Ti4WC2N3 (R3m)

This crystal was built from Ti4NbC2N3 (R3m; itself made from TiN by substitution) by replacing Nb by W.

How was it computed?
The geometry is from r2SCAN (VASP, 520 eV cutoff) under symmetry constraints. Values from PBEsol (VASP) and the machine-learned potential PET-MAD-S 1.6 follow a separate relaxation.

Computing times, on virtual CPUs of a shared Intel Xeon server
Method | k-points | One run
r2SCAN (VASP) | 11×11×11 | 3.4 min on 8 CPUs
PBEsol (VASP) | 11×11×11 | 4.5 min on 2 CPUs
TPSS (VASP) | 11×11×11 | 7.1 min on 4 CPUs
PET-MAD-S 1.6 | n/a | under 1 s on 1 CPU
One run is the wall time to compute the 10-atom cell from scratch, at fixed geometry with those k-points, plus any analysis of its bands, orbitals and charges, which differs between methods.

A machine-learned potential finds that this structure, once disturbed, distorts and gains at least 13 meV per atom. The formation energy's elemental references include diamond-cubic C. The density of states is a broadened average over interpolated bands, and can be 20% or more from the value at the Fermi level itself.

Where are the atoms?
{"space_group": "R3m (No. 160, hexagonal axes)", "abc_angstrom": [3.028, 3.028, 37.281], "angles": [90, 90, 120], "sites": [["C", "3a", 0, 0, 0.0987], ["C", "3a", 0, 0, 0.5001], ["N", "3a", 0, 0, 0.6989], ["N", "3a", 0, 0, 0.9025], ["N", "3a", 0, 0, 0.3003], ["Ti", "3a", 0, 0, 0.9995], ["Ti", "3a", 0, 0, 0.3995], ["Ti", "3a", 0, 0, 0.7995], ["Ti", "3a", 0, 0, 0.6017], ["W", "3a", 0, 0, 0.1992]]}

What does the calculation predict?
Property | r2SCAN | PBEsol | PET-MAD-S 1.6
Formation energy (eV/atom) | −1.311 | −1.282 | −1.313
Volume per atom (Å³) | 9.87 | 9.65 | 9.89
Bulk modulus (GPa) | n/a | n/a | 260
Density of states at E_F (states/eV per atom) | 0.40 | 0.40 | n/a

It has no band gap in r2SCAN, and the states at the Fermi level are mainly Ti d.

What is known of its stability?
At 0 K, PET-MAD-S 1.6 finds it unstable, with imaginary vibration in a supercell of 40 atoms (down to 231i cm⁻¹).